BeGa2SiN4 (I-42m)

This crystal was built from BeAl2SiN4 (I-42m) by replacing Al by Ga.

How was it computed?
The geometry is from r2SCAN (VASP, 520 eV cutoff) under symmetry constraints. Single-point runs followed with the hybrid HSE06 (VASP).

Computing times, on virtual CPUs of a shared AMD EPYC server
Method | k-points | One run
r2SCAN (VASP) | 8×8×8 | not given
LMBJ (VASP) | 8×8×8 | not given
MS2 (GPAW) | 8×8×8 | 3.3 min on 4 CPUs
HSE06 (VASP) | 4×4×4 | not given
revM11 (VASP) | 4×4×4 | not given
HSE06+BSE (VASP) | 10×10×10 | not given
One run is the wall time to compute the 8-atom cell from scratch, at fixed geometry with those k-points, plus any analysis of its bands, orbitals and charges, which differs between methods. The time of a method with +BSE in its name includes its semilocal bands and screening, but not the run whose gap it borrows.

For the thermal conductivity, force constants were fitted to randomly displaced supercells, with k-meshes of their own, for the phonons' Boltzmann equation with three-phonon, four-phonon and isotope scattering. The crystal is perfect, ordered and at its 0 K volume, and conduction and scattering by electrons are left out. With r2SCAN or PBEsol, half of about 90 measured crystals came within a fifth and nine in ten within a factor of 2, not counting the softest and most anharmonic, for which no value is given. Where no program gave Born charges under r2SCAN, PBEsol's were used, which in eleven tests changed a value by up to 4%. A learned potential lacks long-range dipole forces, and is typically 10 to 25% from DFT.

Where are the atoms?
The crystal is tetragonal (I-42m). Its primitive cell in POSCAR format:
BeGa2SiN4
1.0
-2.141 2.141 4.2971
2.141 -2.141 4.2971
2.141 2.141 -4.2971
Be N Ga Si
1 4 2 1
Direct
0 0 0
0.1447 0.6329 0
0.3671 0.3671 0.5118
0.6329 0.1447 0
0.8553 0.8553 0.4882
0.25 0.75 0.5
0.75 0.25 0.5
0.5 0.5 0

What is known of its stability?
At 0 K, r2SCAN finds no imaginary vibration at the zone centre.

What does the calculation predict?
Property | r2SCAN | HSE06
Band gap (eV) | 3.95 | 4.72
Formation energy (eV/atom) | −1.007 | n/a
Volume per atom (Å³) | 9.85 | n/a
Mean lattice thermal conductivity at 300 K (W/(m K)) | 80.4 | n/a

In r2SCAN the valence edge is mainly N p. revM11 typically makes a semiconductor's gap 4.3 eV too wide. The hybrid revM11 in the program VASP disagrees on the band gap, giving 10.16 eV. Excitons were added by the Bethe-Salpeter equation (HSE06+BSE, in VASP), on PBEsol bands moved rigidly to the gap of HSE06. The equation's k-mesh and limited bands can put its refractive index 5% off, or 10% near the absorption edge. HSE06's gap is often 1 to 3 eV too narrow in a wide-gap crystal, and about 1 eV in a thin film, which puts the excitons too low by as much, and an index up to 15% too high. In HSE06+BSE, the mean refractive index at 589 nm is 2.29.